LiNiF3 (R-3)

The starting structure is Materials Project mp-758501.

Method
VASP relaxed the atoms and the lattice in PBE+U, with PBE PAW potentials (Li_sv, F, Ni_pv), a 520 eV cutoff, Gaussian smearing of 0.05 eV, U = 6.2 eV on Ni d and 6×6×6 k-points along the computed cell's own vectors. r2SCAN was run once at that geometry, with no U, from the same starting spins. The spins are collinear and spin–orbit coupling is left out, so no moment has an orbital part. An atom's moment is the part within a sphere round it, so the atoms' moments needn't add up to the cell's. In a test, such moments on V to Ni lay typically 0.2 to 0.4 μB from measured ordered moments. In a test, a search of spin orders like the one below ended with antiparallel spins for three in four known antiferromagnets, and with parallel ones for seven in eight ferromagnets.

Computing times, on virtual CPUs of a shared server
Method | k-points | Work | Runs | Total CPU time
PBE+U (VASP) | 6×6×6 | 1 cell of 10 atoms, relaxed | 8 | 2.1 h
r2SCAN (VASP) | 6×6×6 | 1 cell of 10 atoms, fixed geometry | 1 | 26 min
A total includes any relaxation, mostly from another method's geometry, and further runs for band edges, spin states, other properties or references, whose cells and meshes can differ.

The PBE+U formation energy is against the pure elements, each relaxed by the same method but with no U on Ni. It includes the fitted corrections of Wang et al. (2021) that the Materials Project uses: −0.462 eV for each F and −2.541 eV for each Ni. In a test on known compounds, such values lay typically 0.05 eV per atom from measured enthalpies, and over 0.18 in one case of ten. It doesn't show whether the crystal is stable against other compounds.

Results
Property | Method and value
Net spin moment of the 10-atom cell | PBE+U gives 0.00 μB, r2SCAN gives 0.01 μB
Formation energy | PBE+U gives −2.677 eV/atom
Volume | PBE+U gives 10.66 Å³ per atom

In PBE+U the state given has antiparallel spins that cancel, and a gap at the computed k-points. Its spins started with sizes of 3 μB on Ni. The crystal was first relaxed from a start with parallel spins, and two other patterns of signs were then tried at that geometry. The lower lay 17 meV per atom of Ni below the first state, so it was relaxed in its turn and is the one given. The first had parallel spins, with a net moment of 4.00 μB for this cell. An order that wasn't tried may lie lower. The relaxation kept the symmetry of the atoms and their starting spins. Any distortions of under 0.02 Å were then averaged out.

Structure
The crystal is trigonal (R-3). Its 10-atom cell in POSCAR format:
LiNiF3
1.0
2.5641 1.4804 4.6793
-2.5641 1.4804 4.6793
0 -2.9608 4.6793
Li F Ni
2 6 2
Direct
0.7058 0.7058 0.7058
0.2942 0.2942 0.2942
0.3951 0.7297 0.1074
0.7297 0.1074 0.3951
0.1074 0.3951 0.7297
0.8926 0.6049 0.2703
0.2703 0.8926 0.6049
0.6049 0.2703 0.8926
0 0 0
0.5 0.5 0.5

Spin moments in μB, in the same order of atoms:
PBE+U: 0.00 0.00 0.00 0.00 0.00 0.00 0.00 0.00 1.83 −1.84
r2SCAN: 0.00 0.00 0.00 0.00 0.00 0.00 0.00 0.00 −1.74 1.75